Relaxed structures: Th2N2S

Films of Th2N2S with (11-20) faces were cut to different thicknesses. Each has the bulk's composition, and bare surfaces. The in-plane lattice was held at the bulk's, and all atoms relaxed.

Th2N2S (P-3m1), relaxed in HSE06:
{"group": "P-3m1", "cell": {"a": 4.002, "c": 6.922}, "sites": [["N", "2d", "1/3", "2/3", 0.3695], ["S", "1a", 0, 0, 0], ["Th", "2d", "1/3", "2/3", 0.7108]]}

The (11-20) surface of Th2N2S (P-3m1), 4.0 Å film, relaxed in HSE06:
10
Lattice="6.9209 0 0 0 6.9322 0 0 0 14.992" pbc="T T F"
S 0 3.466 6.498
N 4.309 1.082 6.624
N 2.612 5.85 6.624
Th 2.019 1.114 6.704
Th 4.902 5.818 6.704
Th 4.902 2.352 8.288
Th 2.019 4.58 8.288
N 2.612 2.384 8.368
N 4.309 4.548 8.368
S 0 0 8.494

The (11-20) surface of Th2N2S (P-3m1), 4.0 Å film, relaxed in PBEsol:
10
Lattice="6.8439 0 0 0 6.9005 0 0 0 14.992" pbc="T T F"
S 0 3.45 6.522
N 4.267 1.075 6.624
N 2.577 5.826 6.624
Th 1.982 1.115 6.689
Th 4.862 5.785 6.689
Th 4.862 2.335 8.303
Th 1.982 4.565 8.303
N 2.577 2.375 8.369
N 4.267 4.525 8.369
S 0 0 8.47

The (11-20) surface of Th2N2S (P-3m1), 4.0 Å film, relaxed in r2SCAN:
10
Lattice="6.9532 0 0 0 6.9584 0 0 0 14.992" pbc="T T F"
S 0 3.479 6.504
N 4.328 1.083 6.625
N 2.625 5.875 6.625
Th 2.024 1.117 6.696
Th 4.929 5.841 6.696
Th 4.929 2.362 8.296
Th 2.024 4.596 8.296
N 2.625 2.396 8.367
N 4.328 4.563 8.367
S 0 0 8.488

The (11-20) surface of Th2N2S (P-3m1), 8.0 Å film, relaxed in HSE06:
20
Lattice="6.9209 0 0 0 6.9322 0 0 0 18.976" pbc="T T F"
S 0 3.466 6.474
Th 2.083 1.129 6.635
N 4.306 1.06 6.638
Th 4.838 5.803 6.635
N 2.615 5.872 6.638
S 0 0 8.435
Th 4.965 2.323 8.418
Th 1.956 4.609 8.418
N 2.534 2.289 8.489
N 4.387 4.643 8.489
N 4.387 1.177 10.487
S 0 3.466 10.541
N 2.534 5.755 10.487
Th 1.956 1.143 10.559
Th 4.965 5.789 10.559
Th 4.838 2.337 12.341
N 2.615 2.406 12.338
N 4.306 4.527 12.338
Th 2.083 4.595 12.341
S 0 0 12.502

The (11-20) surface of Th2N2S (P-3m1), 8.0 Å film, relaxed in PBEsol:
20
Lattice="6.8439 0 0 0 6.9005 0 0 0 18.976" pbc="T T F"
S 0 3.45 6.505
Th 2.04 1.127 6.638
N 4.263 1.054 6.647
N 2.581 5.847 6.647
Th 4.804 5.773 6.638
S 0 0 8.442
Th 4.922 2.312 8.429
Th 1.922 4.589 8.429
N 2.501 2.278 8.495
N 4.343 4.623 8.495
Th 1.922 1.138 10.547
N 4.343 1.172 10.481
S 0 3.45 10.534
N 2.501 5.728 10.481
Th 4.922 5.762 10.547
Th 4.804 2.323 12.338
N 2.581 2.397 12.329
N 4.263 4.504 12.329
Th 2.04 4.578 12.338
S 0 0 12.471

The (11-20) surface of Th2N2S (P-3m1), 8.0 Å film, relaxed in r2SCAN:
20
Lattice="6.9532 0 0 0 6.9584 0 0 0 18.976" pbc="T T F"
S 0 3.479 6.471
Th 2.088 1.134 6.622
N 4.324 1.062 6.632
Th 4.865 5.825 6.622
N 2.63 5.896 6.632
S 0 0 8.43
Th 4.991 2.334 8.414
Th 1.962 4.625 8.414
N 2.545 2.297 8.484
N 4.408 4.661 8.484
N 4.408 1.182 10.492
S 0 3.479 10.546
N 2.545 5.776 10.492
Th 1.962 1.146 10.562
Th 4.991 5.813 10.562
N 2.63 2.417 12.344
N 4.324 4.541 12.344
Th 4.865 2.346 12.354
Th 2.088 4.613 12.354
S 0 0 12.505

The (11-20) surface of Th2N2S (P-3m1), 12.0 Å film, relaxed in HSE06:
30
Lattice="6.9209 0 0 0 6.9322 0 0 0 22.96" pbc="T T F"
S 0 3.466 6.463
Th 2.092 1.133 6.616
N 4.314 1.054 6.628
Th 4.829 5.799 6.616
N 2.607 5.878 6.628
S 0 0 8.434
Th 4.979 2.316 8.423
Th 1.942 4.616 8.423
N 2.546 2.291 8.474
N 4.375 4.642 8.474
Th 2.013 1.149 10.502
N 4.371 1.158 10.478
S 0 3.466 10.492
N 2.55 5.774 10.478
Th 4.907 5.783 10.502
S 0 0 12.468
N 2.55 2.308 12.482
Th 4.907 2.317 12.458
Th 2.013 4.615 12.458
N 4.371 4.624 12.482
Th 1.942 1.15 14.537
N 4.375 1.176 14.486
S 0 3.466 14.526
N 2.546 5.757 14.486
Th 4.979 5.782 14.537
Th 4.829 2.333 16.344
N 2.607 2.412 16.332
N 4.314 4.52 16.332
Th 2.092 4.599 16.344
S 0 0 16.497

The (11-20) surface of Th2N2S (P-3m1), 12.0 Å film, relaxed in PBEsol:
30
Lattice="6.8439 0 0 0 6.9005 0 0 0 22.96" pbc="T T F"
S 0 3.45 6.504
N 4.27 1.049 6.646
Th 2.047 1.131 6.629
Th 4.797 5.769 6.629
N 2.574 5.852 6.646
Th 4.934 2.305 8.442
Th 1.91 4.596 8.442
S 0 0 8.451
N 2.512 2.28 8.488
N 4.332 4.62 8.488
Th 1.972 1.143 10.504
N 4.326 1.153 10.481
S 0 3.45 10.497
N 2.518 5.747 10.481
Th 4.871 5.757 10.504
S 0 0 12.463
N 2.518 2.297 12.479
Th 4.871 2.307 12.456
Th 1.972 4.594 12.456
N 4.326 4.603 12.479
Th 1.91 1.145 14.518
N 4.332 1.17 14.472
S 0 3.45 14.509
N 2.512 5.73 14.472
Th 4.934 5.755 14.518
Th 4.797 2.319 16.331
N 2.574 2.402 16.314
N 4.27 4.499 16.314
Th 2.047 4.581 16.331
S 0 0 16.456

The (11-20) surface of Th2N2S (P-3m1), 12.0 Å film, relaxed in r2SCAN:
30
Lattice="6.9532 0 0 0 6.9584 0 0 0 22.96" pbc="T T F"
S 0 3.479 6.453
Th 2.097 1.138 6.595
N 4.331 1.056 6.615
Th 4.856 5.821 6.595
N 2.622 5.903 6.615
S 0 0 8.422
Th 5.005 2.326 8.412
Th 1.948 4.632 8.412
N 2.557 2.299 8.461
N 4.396 4.66 8.461
Th 2.019 1.153 10.498
N 4.389 1.162 10.474
S 0 3.479 10.489
N 2.564 5.796 10.474
Th 4.934 5.805 10.498
S 0 0 12.471
N 2.564 2.317 12.486
Th 4.934 2.326 12.462
Th 2.019 4.632 12.462
N 4.389 4.641 12.486
Th 1.948 1.153 14.548
N 4.396 1.18 14.499
S 0 3.479 14.538
N 2.557 5.778 14.499
Th 5.005 5.806 14.548
N 2.622 2.423 16.345
N 4.331 4.535 16.345
Th 4.856 2.342 16.365
Th 2.097 4.617 16.365
S 0 0 16.507

The (11-20) surface of Th2N2S (P-3m1), 15.9 Å film, relaxed in HSE06:
40
Lattice="6.9209 0 0 0 6.9322 0 0 0 26.9441" pbc="T T F"
S 0 3.466 6.454
Th 2.093 1.133 6.605
N 4.314 1.054 6.619
Th 4.828 5.799 6.605
N 2.607 5.879 6.619
S 0 0 8.424
Th 4.981 2.315 8.415
Th 1.94 4.617 8.415
N 2.548 2.29 8.464
N 4.373 4.642 8.464
Th 2.019 1.15 10.487
N 4.375 1.155 10.469
S 0 3.466 10.481
N 2.546 5.778 10.469
Th 4.902 5.782 10.487
S 0 0 12.47
N 2.56 2.308 12.471
Th 4.923 2.312 12.464
Th 1.998 4.62 12.464
N 4.361 4.624 12.471
Th 1.998 1.154 14.48
N 4.361 1.158 14.473
S 0 3.466 14.474
N 2.56 5.774 14.473
Th 4.923 5.778 14.48
S 0 0 16.464
N 2.546 2.312 16.476
Th 4.902 2.316 16.457
Th 2.019 4.616 16.457
N 4.375 4.621 16.476
Th 1.94 1.151 18.529
N 4.373 1.176 18.48
S 0 3.466 18.52
N 2.548 5.756 18.48
Th 4.981 5.781 18.529
Th 4.828 2.333 20.339
N 2.607 2.413 20.325
N 4.314 4.52 20.325
Th 2.093 4.599 20.339
S 0 0 20.49

The (11-20) surface of Th2N2S (P-3m1), 15.9 Å film, relaxed in PBEsol:
40
Lattice="6.8439 0 0 0 6.9005 0 0 0 26.9441" pbc="T T F"
S 0 3.45 6.504
N 4.27 1.048 6.646
Th 2.048 1.131 6.628
Th 4.796 5.769 6.628
N 2.574 5.852 6.646
Th 4.936 2.304 8.443
Th 1.908 4.596 8.443
S 0 0 8.45
N 2.513 2.28 8.488
N 4.331 4.62 8.488
Th 1.977 1.145 10.5
N 4.33 1.15 10.481
S 0 3.45 10.496
N 2.514 5.75 10.481
Th 4.867 5.756 10.5
S 0 0 12.475
N 2.526 2.298 12.476
Th 4.884 2.302 12.469
Th 1.959 4.599 12.469
N 4.318 4.603 12.476
Th 1.959 1.149 14.475
N 4.318 1.153 14.468
S 0 3.45 14.469
N 2.526 5.748 14.468
Th 4.884 5.752 14.475
S 0 0 16.448
Th 4.867 2.306 16.444
Th 1.977 4.595 16.444
N 2.514 2.3 16.463
N 4.33 4.601 16.463
Th 1.908 1.146 18.501
N 4.331 1.17 18.456
S 0 3.45 18.494
N 2.513 5.73 18.456
Th 4.936 5.754 18.501
Th 4.796 2.319 20.316
N 2.574 2.402 20.299
N 4.27 4.498 20.299
Th 2.048 4.581 20.316
S 0 0 20.44

The (11-20) surface of Th2N2S (P-3m1), 15.9 Å film, relaxed in r2SCAN:
40
Lattice="6.9532 0 0 0 6.9584 0 0 0 26.9441" pbc="T T F"
S 0 3.479 6.436
Th 2.098 1.138 6.577
N 4.332 1.055 6.598
Th 4.856 5.821 6.577
N 2.622 5.903 6.598
S 0 0 8.404
N 2.558 2.298 8.444
Th 5.007 2.325 8.396
Th 1.946 4.633 8.396
N 4.395 4.66 8.444
Th 2.025 1.154 10.476
N 4.393 1.159 10.457
S 0 3.479 10.47
N 2.56 5.799 10.457
Th 4.929 5.804 10.476
S 0 0 12.466
N 2.573 2.317 12.467
Th 4.95 2.321 12.46
Th 2.004 4.638 12.46
N 4.38 4.642 12.467
Th 2.004 1.158 14.484
N 4.38 1.162 14.477
S 0 3.479 14.478
N 2.573 5.796 14.477
Th 4.95 5.8 14.484
S 0 0 16.474
N 2.56 2.32 16.487
Th 4.929 2.325 16.468
Th 2.025 4.633 16.468
N 4.393 4.638 16.487
Th 1.946 1.154 18.548
N 4.395 1.181 18.5
S 0 3.479 18.54
N 2.558 5.778 18.5
Th 5.007 5.805 18.548
N 2.622 2.424 20.346
N 4.332 4.535 20.346
Th 4.856 2.341 20.367
Th 2.098 4.617 20.367
S 0 0 20.508
